Computed properties of La18Ir3CoNi2 (P-1)

La18Ir3CoNi2 was modelled from La6IrCo (R-3) by replacing 66.7% of the Co by Ni in an ordered pattern.

Structure relaxed by PBEsol in a DFT program. Also run on that structure: the hybrid HSE06. Relaxed separately: r2SCAN.

Computing times, on virtual CPUs of a shared AMD EPYC server
Method | k-points | One run
PBEsol | 4×4×4 | 5.6 min on 6 CPUs
r2SCAN | 4×4×4 | 2.9 min on 12 CPUs
HSE06 | 4×4×4 | 8.1 min on 16 CPUs
One run is the wall time to compute the 24-atom cell from scratch, at fixed geometry with those k-points, plus any analysis of its bands, orbitals and charges, which differs between methods.

The properties listed below are for a state with no moment on Co or Ni. HSE06 tends to make a metal's bands too wide and its moments too large, so a GGA is often nearer to measurement. The density of states is a broadened average over interpolated bands, and can be 20% or more from the value at the Fermi level itself.

data_La18Ir3CoNi2
_symmetry_space_group_name_H-M 'P-1'
_symmetry_Int_Tables_number 2
_cell_length_a 7.622
_cell_length_b 10.207
_cell_length_c 11.757
_cell_angle_alpha 112.58
_cell_angle_beta 104.9
_cell_angle_gamma 98.88
loop_
_atom_site_label
_atom_site_fract_x
_atom_site_fract_y
_atom_site_fract_z
Ni1 0.3332 0.335 0.1678
Co1 0 0 0.5
La1 0.6091 0.3645 0.0557
La2 0.2722 0.0315 0.3925
La3 0.0511 0.3034 0.274
La4 0.3866 0.6401 0.2806
La5 0.2769 0.0293 0.0523
La6 0.0631 0.3006 0.612
La7 0.2704 0.023 0.7164
La8 0.0587 0.3052 0.9423
La9 0.6068 0.3609 0.3908
Ir1 0.3338 0.8358 0.1674
Ir2 0 0.5 0.5

Method | Formation energy (eV/atom) | Volume per atom (Å³) | Density of states within 0.4 eV of E_F (states/eV per atom)
PBEsol | −0.193 | 32.61 | 1.26
HSE06 | n/a | n/a | 0.92
r2SCAN | −0.268 | 34.58 | 1.18

It has no band gap in PBEsol. It has none in HSE06 either. The machine-learned potential SevenNet-l3i5 has no result, as it relaxes the crystal to another structure.